Relaxed structures: CrRu2Si

In CrRu2Si, every Cr atom was replaced by Mn or Re. Each began in the structure of CrRu2Si, and the atoms and the lattice relaxed within its symmetry.

ReRu2Si (Fm-3m), held on the lattice of CrRu2Si, spin-polarized, relaxed in PBEsol (GPAW):
{"group": "Fm-3m", "cell": {"a": 5.861}, "sites": [["Re", "4b", 0, 0, 0.5], ["Ru", "8c", 0.25, 0.25, 0.25], ["Si", "4a", 0, 0, 0]]}
